Relaxed structures: PdSe2

In PdSe2, one Se atom in 16 was replaced by P or I. All runs used one cell of 24 atoms, in which the atoms and the lattice relaxed.

I substituting for Se in PdSe2 (Pa-3), 1 in 16, relaxed in PBE (VASP):
{"group": "R3", "cell": {"a": 8.89, "c": 21.947}, "sites": [["I", "3a", 0, 0, 0.6849], ["Pd", "3a", 0, 0, 0.0016], ["Pd", "3a", 0, 0, 0.4991], ["Pd", "9b", 0.0148, 0.5063, 0.9981], ["Pd", "9b", 0.1663, 0.8306, 0.8336], ["Se", "3a", 0, 0, 0.1907], ["Se", "3a", 0, 0, 0.3032], ["Se", "3a", 0, 0, 0.8306], ["Se", "9b", 0.0155, 0.7564, 0.5631], ["Se", "9b", 0.0187, 0.7584, 0.0647], ["Se", "9b", 0.0896, 0.4083, 0.102], ["Se", "9b", 0.0923, 0.4114, 0.6018]]}
